Relaxed structures: LiTaO3

In LiTaO3, a fraction x of the Ta atoms was replaced by Nb. Every composition used one cell of 10 atoms with 2 of these sites, and the atoms and the lattice relaxed.

LiNbO3 (R3c), relaxed in PBE (VASP):
{"group": "R3c", "cell": {"a": 5.186, "c": 14.002}, "sites": [["Li", "6a", 0, 0, 0.2151], ["Nb", "6a", 0, 0, 0.4965], ["O", "18b", 0.0089, 0.3806, 0.2667]]}

LiNbO3 (R3c), relaxed in PBEsol (SIESTA):
{"group": "R3c", "cell": {"a": 5.156, "c": 13.798}, "sites": [["Li", "6a", 0, 0, 0.2844], ["Nb", "6a", 0, 0, 0.0025], ["O", "18b", 0.0481, 0.3452, 0.0671]]}
